Crystal record: MnRu3Ge4 (R3)

This crystal was modelled from RuGe (P213) by replacing 25% of the Ru by Mo in an ordered pattern, then replacing Mo by Mn.

VASP relaxed the cell in PBEsol, with PBE PAW potentials (Mn_pv, Ge_d, Ru_pv), a 500 eV cutoff, Gaussian smearing of 0.1 eV. That geometry also served for the hybrid HSE06 (VASP) and r2SCAN (VASP). A copy was also relaxed with the machine-learned potential PET-OMat-S.

Computing times, on virtual CPUs of a shared Intel Xeon server
Method | k-points | One run
PBEsol (VASP) | 7×7×7 | 3.8 min on 2 CPUs
r2SCAN (VASP) | 7×7×7 | 2.7 min on 8 CPUs
HSE06 (VASP) | 6×6×6 | 54 min on 16 CPUs
PET-OMat-S | n/a | under 1 s on 1 CPU
One run is the wall time to compute the 8-atom cell from scratch, at fixed geometry with those k-points, plus any analysis of its bands, orbitals and charges, which differs between methods. HSE06 (VASP) takes its exact exchange from every second k-point along each axis.

The formation energy's elemental references include antiferromagnetic fcc Mn. HSE06 tends to make a metal's bands too wide and its moments too large, so a GGA is often nearer to measurement. The density of states is a broadened average over interpolated bands, and can be 20% or more from the value at the Fermi level itself. The spins were started parallel, and another order may lie lower.

The crystal is trigonal (R3). Its primitive cell in fractional coordinates:
a, b, c = 4.803, 4.803, 4.803 Å; α, β, γ = 89.71°, 89.71°, 89.71°
Ge 0.661 0.661 0.661
Ge 0.8371 0.3426 0.1563
Ge 0.1563 0.8371 0.3426
Ge 0.3426 0.1563 0.8371
Mn 0.366 0.366 0.366
Ru 0.1422 0.6273 0.8675
Ru 0.8675 0.1422 0.6273
Ru 0.6273 0.8675 0.1422

Property | Method and value
Formation energy (eV/atom) | PBEsol gives −0.270, PET-OMat-S gives −0.224
Spin moment per atom (μB) | PBEsol gives 0.32, HSE06 gives 0.59, r2SCAN gives 0.50
Volume per atom (Å³) | PBEsol gives 13.85, PET-OMat-S gives 14.46
Bulk modulus (GPa) | PET-OMat-S gives 147
Density of states at E_F (states/eV per atom) | PBEsol gives 0.72, HSE06 gives 0.18, r2SCAN gives 0.50

It has no band gap in PBEsol, and the states at the Fermi level are mainly Ru d and Mn d. It has none in HSE06 either.

At 0 K, PET-OMat-S finds it unstable, with imaginary vibration in a supercell of 64 atoms (down to 39i cm⁻¹).